Relaxed structures: Au4Ag4Sn

One point defect at a time was put into Au4Ag4Sn: Ag vacancy; Au vacancy. The perfect cell has 27 atoms. Its lattice was held, and the atoms relaxed.

Au4Ag4Sn (I4/mmm), relaxed in PBEsol:
{"group": "I4/mmm", "cell": {"a": 8.889, "c": 3.974}, "sites": [["Ag", "8i", 0, 0.3372, 0], ["Au", "8h", 0.1691, 0.1691, 0.5], ["Sn", "2a", 0, 0, 0]]}

A neutral Ag vacancy in Au4Ag4Sn (I4/mmm), 27-atom cell, relaxed in r2SCAN:
{"group": "Imm2", "cell": {"a": 9.034, "b": 11.936, "c": 9.034}, "sites": [["Ag", "2a", 0, 0, 0.6682], ["Ag", "4c", 0.164, 0.5, 0.4996], ["Ag", "4d", 0, 0.3316, 0.6592], ["Ag", "4d", 0, 0.3348, 0.3365], ["Ag", "8e", 0.1588, 0.1627, 0.4953], ["Au", "4c", 0.1712, 0.5, 0.8284], ["Au", "4c", 0.1724, 0.5, 0.1665], ["Au", "8e", 0.1672, 0.1661, 0.1732], ["Au", "8e", 0.1682, 0.1669, 0.8304], ["Sn", "2a", 0, 0, 0.0214], ["Sn", "4d", 0, 0.3342, 0.9985]]}

A neutral Ag vacancy in Au4Ag4Sn (I4/mmm), 27-atom cell, relaxed in PBEsol:
{"group": "Imm2", "cell": {"a": 8.889, "b": 11.923, "c": 8.889}, "sites": [["Ag", "2a", 0, 0, 0.6662], ["Ag", "4c", 0.1642, 0.5, 0.5001], ["Ag", "4d", 0, 0.3321, 0.6611], ["Ag", "4d", 0, 0.3348, 0.3362], ["Ag", "8e", 0.1599, 0.1636, 0.4958], ["Au", "4c", 0.1716, 0.5, 0.166], ["Au", "4c", 0.1726, 0.5, 0.8289], ["Au", "8e", 0.1674, 0.1668, 0.1722], ["Au", "8e", 0.1678, 0.166, 0.8308], ["Sn", "2a", 0, 0, 0.0201], ["Sn", "4d", 0, 0.3341, 0.9983]]}

A neutral Au vacancy in Au4Ag4Sn (I4/mmm), 27-atom cell, relaxed in r2SCAN:
{"group": "Fmm2", "cell": {"a": 11.936, "b": 12.775, "c": 12.775}, "sites": [["Ag", "8c", 0, 0.1658, 0.8292], ["Ag", "8c", 0, 0.1698, 0.168], ["Ag", "16e", 0.1649, 0.1662, 0.6694], ["Ag", "16e", 0.1659, 0.1693, 0.3307], ["Au", "4a", 0, 0, 0.3267], ["Au", "8c", 0, 0.166, 0.5037], ["Au", "8d", 0.168, 0, 0.8316], ["Au", "8d", 0.1694, 0, 0.168], ["Au", "16e", 0.1663, 0.1702, 0.9989], ["Sn", "4a", 0, 0, 0.9979], ["Sn", "8d", 0.1604, 0, 0.5048]]}

A neutral Au vacancy in Au4Ag4Sn (I4/mmm), 27-atom cell, relaxed in PBEsol:
{"group": "Fmm2", "cell": {"a": 11.923, "b": 12.57, "c": 12.57}, "sites": [["Ag", "8c", 0, 0.1657, 0.8295], ["Ag", "8c", 0, 0.1692, 0.168], ["Ag", "16e", 0.1646, 0.1662, 0.6687], ["Ag", "16e", 0.1664, 0.1688, 0.3309], ["Au", "4a", 0, 0, 0.329], ["Au", "8c", 0, 0.1678, 0.5018], ["Au", "8d", 0.167, 0, 0.8309], ["Au", "8d", 0.1683, 0, 0.1684], ["Au", "16e", 0.167, 0.1691, 0.9992], ["Sn", "4a", 0, 0, 0.9985], ["Sn", "8d", 0.1604, 0, 0.5054]]}
